Computed properties of V4Ta5 (I4/mmm)

V4Ta5 was built from V4W5 (I4/mmm) by replacing W by Ta.

Method
We optimised the atoms and lattice with plane-wave r2SCAN in VASP, keeping the symmetry. For comparison we relaxed it with PBEsol (VASP) and the machine-learned potential PET-OMat-S.

Computing times, on virtual CPUs of a shared AMD EPYC server
Method | k-points | One run
r2SCAN (VASP) | 11×11×11 | not given
r2SCAN (GPAW) | 11×11×11 | 22 min on 8 CPUs
PBEsol (VASP) | 11×11×11 | not given
PET-OMat-S | n/a | 1.7 s on 1 CPU
One run is the wall time to compute the 9-atom cell from scratch, at fixed geometry with those k-points, plus any analysis of its bands, orbitals and charges, which differs between methods.

The density of states is a broadened average over interpolated bands, and can be 20% or more from the value at the Fermi level itself.

Structure
{"space_group": "I4/mmm (No. 139)", "abc_angstrom": [9.548, 9.548, 3.166], "angles": [90, 90, 90], "sites": [["V", "8h", 0.329, 0.329, 0], ["Ta", "2a", 0, 0, 0], ["Ta", "8i", 0, 0.323, 0]]}

Properties
Method | Formation energy (eV/atom) | Volume per atom (Å³) | Bulk modulus (GPa) | Density of states at E_F (states/eV per atom)
r2SCAN | 0.034 | 16.04 | n/a | 1.47
PBEsol | 0.036 | 15.64 | n/a | 1.47
PET-OMat-S | 0.036 | 16.22 | 177 | n/a

It has no band gap in r2SCAN, and the states at the Fermi level are mainly V d and Ta d.

Stability
At 0 K, PET-OMat-S finds no imaginary vibration in a supercell of 18 atoms. In r2SCAN it is unstable against its elements.